Crystal record: Sr2ZrCN4 (C2/m)

The starting structure is that of SrZrN2 (R-3m), with half of the Zr replaced by C in one ordered arrangement.

Method
VASP relaxed the cell in PBE, with PBE PAW potentials (C, N, Sr_sv, Zr_sv), a 520 eV cutoff, Gaussian smearing of 0.1 eV. A copy was also relaxed with the machine-learned potential PET-MAD-S 1.6.

Computing times, on virtual CPUs of a shared server
Method | k-points | One run
PBE (VASP) | 14×14×6 | 2.4 min on 16 CPUs
r2SCAN (VASP) | 14×14×6 | 7.2 min on 16 CPUs
PET-MAD-S 1.6 | n/a | under 1 s on 1 CPU
One run is the wall time to compute the 8-atom cell from scratch, at fixed geometry with those k-points, plus any analysis of its bands, orbitals and charges, which differs between methods.

A machine-learned potential finds that this structure, once disturbed, distorts and gains at least 1166 meV per atom. The density of states is a broadened average over interpolated bands, and can be 20% or more from the value at the Fermi level itself. The formation energy's elemental references include diamond-cubic C.

Properties
Property | Method and value
Formation energy (eV/atom) | PBE gives 0.312, PET-MAD-S 1.6 gives 0.149
Volume per atom (Å³) | PBE gives 13.96, PET-MAD-S 1.6 gives 13.77
Density of states at E_F (states/eV per atom) | PBE gives 0.45

It has no band gap in PBE, and the states at the Fermi level are mainly N p.

Stability
At 0 K, PET-MAD-S 1.6 finds it unstable, with imaginary vibration at the zone centre (down to 951i cm⁻¹). In PBE it is unstable against its elements.

Structure
{"space_group": "C2/m (No. 12)", "abc_angstrom": [11.544, 3.028, 6.438], "angles": [90, 97.14, 90], "sites": [["C", "2c", 0, 0, 0.5], ["N", "4i", 0.8776, 0, 0.0561], ["N", "4i", 0.5726, 0, 0.3832], ["Sr", "4i", 0.2691, 0, 0.2596], ["Zr", "2b", 0, 0.5, 0]]}